Relaxed structures: InGaS3

In InGaS3, every S atom was replaced by O, Se or Te. Each began in the structure of InGaS3, and the atoms and the lattice relaxed within its symmetry.

InGaTe3 (R3c), unstable to distortion according to a learned potential, relaxed in PBE:
{"group": "R3c", "cell": {"a": 7.368, "c": 19.936}, "sites": [["Ga", "6a", 0, 0, 0.3587], ["In", "6a", 0, 0, 0.1405], ["Te", "18b", 0.0498, 0.3625, 0.417]]}

InGaSe3 (R3c), held on the lattice of InGaS3, relaxed in PBE:
{"group": "R3c", "cell": {"a": 6.446, "c": 17.341}, "sites": [["Ga", "6a", 0, 0, 0.147], ["In", "6a", 0, 0, 0.3611], ["Se", "18b", 0.0219, 0.384, 0.914]]}
